Crystal record: W3MoGe2Si6 (Imm2)

The starting structure is that of WSi2 (I4/mmm), with 1/4 of the W replaced by Mo and 1/4 of the Si replaced by Ge in one ordered arrangement.

How was it computed?
The geometry is from PBE (VASP, 500 eV cutoff) under symmetry constraints. Values from the machine-learned potential PET-OMat-S and r2SCAN (VASP) follow a separate relaxation.

Computing times, on virtual CPUs of a shared server
Method | k-points | One run
PBE (VASP) | 7×7×7 | 3.2 min on 2 CPUs
r2SCAN (VASP) | 7×7×7 | 2.1 min on 8 CPUs
PET-OMat-S | n/a | under 1 s on 1 CPU
One run is the wall time to compute the 12-atom cell from scratch, at fixed geometry with those k-points, plus any analysis of its bands, orbitals and charges, which differs between methods.

The density of states is a broadened average over interpolated bands, and can be 20% or more from the value at the Fermi level itself.

Where are the atoms?
{"space_group": "Imm2 (No. 44)", "abc_angstrom": [4.607, 4.609, 15.934], "angles": [90, 90, 90], "sites": [["Si", "2a", 0, 0, 0.8309], ["Si", "2a", 0, 0, 0.6677], ["Si", "2b", 0, 0.5, 0.0824], ["Si", "2a", 0, 0, 0.3328], ["Si", "2b", 0.5, 0, 0.0807], ["Si", "2b", 0, 0.5, 0.4182], ["Ge", "2b", 0.5, 0, 0.417], ["Ge", "2a", 0, 0, 0.1669], ["Mo", "2a", 0, 0, 0.5022], ["W", "2a", 0, 0, 0.9996], ["W", "2b", 0, 0.5, 0.2522], ["W", "2b", 0.5, 0, 0.2495]]}

What is known of its stability?
At 0 K, PET-OMat-S finds no imaginary vibration in a supercell of 48 atoms.

What does the calculation predict?
Property | PBE | PET-OMat-S | r2SCAN
Formation energy (eV/atom) | −0.253 | −0.247 | −0.221
Bulk modulus (GPa) | n/a | 200 | n/a
Density of states within 0.4 eV of E_F (states/eV per atom) | 0.17 | n/a | 0.11